Relaxed structures: KAuF4

One point defect at a time was put into KAuF4: K vacancy; F interstitial. The perfect cell has 24 atoms. Its lattice was held, and the atoms relaxed.

A neutral K vacancy in KAuF4 (I4/mcm), 24-atom cell, spin-polarized, relaxed in PBE (Quantum ESPRESSO):
{"group": "C222", "cell": {"a": 8.794, "b": 11.504, "c": 8.794}, "sites": [["Au", "4k", 0.25, 0.25, 0.2473], ["Au", "4k", 0.25, 0.25, 0.743], ["F", "8l", 0.0794, 0.357, 0.7391], ["F", "8l", 0.1049, 0.1219, 0.7439], ["F", "8l", 0.237, 0.1327, 0.0904], ["F", "8l", 0.2407, 0.1315, 0.4067], ["K", "2a", 0, 0, 0], ["K", "2c", 0, 0.5, 0.5], ["K", "2d", 0, 0, 0.5]]}

A neutral F interstitial in KAuF4 (I4/mcm), 24-atom cell, spin-polarized, relaxed in PBE (Quantum ESPRESSO):
25
Lattice="-3.109 3.109 -5.7518 3.109 -3.109 -5.7518 -6.218 -6.218 0" pbc="T T T"
F -5.213 -4.356 -10.139
F -1.069 -2.021 -10.123
K -0.082 -0.074 -8.567
K -3.366 -2.99 -8.362
F -4.153 -5.641 -7.17
F -1.152 -4.156 -7.133
F -6.992 -3.946 -7.12
F 0.873 -2.248 -7.132
F -5.528 -1.596 -7.146
F -2.199 -0.863 -7.127
Au -3.15 -6.523 -5.752
F -4.143 -3.329 -5.752
Au -0.135 -3.209 -5.752
Au -6.23 -2.774 -5.752
Au -3.197 0.11 -5.752
F -1.152 -4.156 -4.371
F -6.992 -3.946 -4.384
F 0.873 -2.248 -4.372
F -5.528 -1.596 -4.358
F -2.199 -0.863 -4.377
F -4.153 -5.641 -4.333
K -3.366 -2.99 -3.141
K -0.082 -0.074 -2.937
F -5.213 -4.356 -1.364
F -1.069 -2.021 -1.38
